Relaxed structures: Cs5CuAs2

In Cs5CuAs2, one Cs atom in 20 (14-fold site) was replaced by K, Rb or Ba. All runs used one cell of 32 atoms, in which the atoms and the lattice relaxed.

K substituting for Cs (14-fold site) in Cs5CuAs2 (R-3m), 1 in 20, relaxed in HSE06:
{"group": "R-3m", "cell": {"a": 12.494, "c": 28.093}, "sites": [["As", "6c", 0, 0, 0.4163], ["As", "18h", 0.0016, 0.5008, 0.5837], ["Cs", "6c", 0, 0, 0.1376], ["Cs", "6c", 0, 0, 0.2832], ["Cs", "9e", 0, 0.5, 0], ["Cs", "18h", 0.0002, 0.5001, 0.1391], ["Cs", "18h", 0.002, 0.501, 0.7157], ["Cu", "3b", 0, 0, 0.5], ["Cu", "9d", 0, 0.5, 0.5], ["K", "3a", 0, 0, 0]]}

K substituting for Cs (14-fold site) in Cs5CuAs2 (R-3m), 1 in 20, relaxed in PBEsol:
{"group": "R-3m", "cell": {"a": 12.212, "c": 27.421}, "sites": [["As", "6c", 0, 0, 0.4157], ["As", "18h", 0.0011, 0.5006, 0.5843], ["Cs", "6c", 0, 0, 0.1386], ["Cs", "6c", 0, 0, 0.2832], ["Cs", "9e", 0, 0.5, 0], ["Cs", "18h", 0.0004, 0.5002, 0.1392], ["Cs", "18h", 0.0016, 0.5008, 0.7158], ["Cu", "3b", 0, 0, 0.5], ["Cu", "9d", 0, 0.5, 0.5], ["K", "3a", 0, 0, 0]]}

K substituting for Cs (14-fold site) in Cs5CuAs2 (R-3m), 1 in 20, relaxed in r2SCAN:
{"group": "R-3m", "cell": {"a": 12.446, "c": 27.82}, "sites": [["As", "6c", 0, 0, 0.4165], ["As", "18h", 0.0016, 0.5008, 0.5835], ["Cs", "6c", 0, 0, 0.1392], ["Cs", "6c", 0, 0, 0.2832], ["Cs", "9e", 0, 0.5, 0], ["Cs", "18h", 0.0003, 0.5001, 0.1403], ["Cs", "18h", 0.002, 0.501, 0.7157], ["Cu", "3b", 0, 0, 0.5], ["Cu", "9d", 0, 0.5, 0.5], ["K", "3a", 0, 0, 0]]}

Rb substituting for Cs (14-fold site) in Cs5CuAs2 (R-3m), 1 in 20, relaxed in HSE06:
{"group": "R-3m", "cell": {"a": 12.503, "c": 28.124}, "sites": [["As", "6c", 0, 0, 0.4164], ["As", "18h", 0.001, 0.5005, 0.5836], ["Cs", "6c", 0, 0, 0.1382], ["Cs", "6c", 0, 0, 0.2834], ["Cs", "9e", 0, 0.5, 0], ["Cs", "18h", 0.0002, 0.5001, 0.1389], ["Cs", "18h", 0.0011, 0.5005, 0.716], ["Cu", "3b", 0, 0, 0.5], ["Cu", "9d", 0, 0.5, 0.5], ["Rb", "3a", 0, 0, 0]]}

Rb substituting for Cs (14-fold site) in Cs5CuAs2 (R-3m), 1 in 20, relaxed in PBEsol:
{"group": "R-3m", "cell": {"a": 12.22, "c": 27.444}, "sites": [["As", "6c", 0, 0, 0.4158], ["As", "18h", 0.0008, 0.5004, 0.5843], ["Cs", "6c", 0, 0, 0.1389], ["Cs", "6c", 0, 0, 0.2835], ["Cs", "9e", 0, 0.5, 0], ["Cs", "18h", 0.0002, 0.5001, 0.1392], ["Cs", "18h", 0.0007, 0.5003, 0.716], ["Cu", "3b", 0, 0, 0.5], ["Cu", "9d", 0, 0.5, 0.5], ["Rb", "3a", 0, 0, 0]]}

Rb substituting for Cs (14-fold site) in Cs5CuAs2 (R-3m), 1 in 20, relaxed in r2SCAN:
{"group": "R-3m", "cell": {"a": 12.455, "c": 27.844}, "sites": [["As", "6c", 0, 0, 0.4166], ["As", "18h", 0.0011, 0.5006, 0.5835], ["Cs", "6c", 0, 0, 0.1396], ["Cs", "6c", 0, 0, 0.2834], ["Cs", "9e", 0, 0.5, 0], ["Cs", "18h", 0.0002, 0.5001, 0.1402], ["Cs", "18h", 0.0011, 0.5005, 0.7159], ["Cu", "3b", 0, 0, 0.5], ["Cu", "9d", 0, 0.5, 0.5], ["Rb", "3a", 0, 0, 0]]}
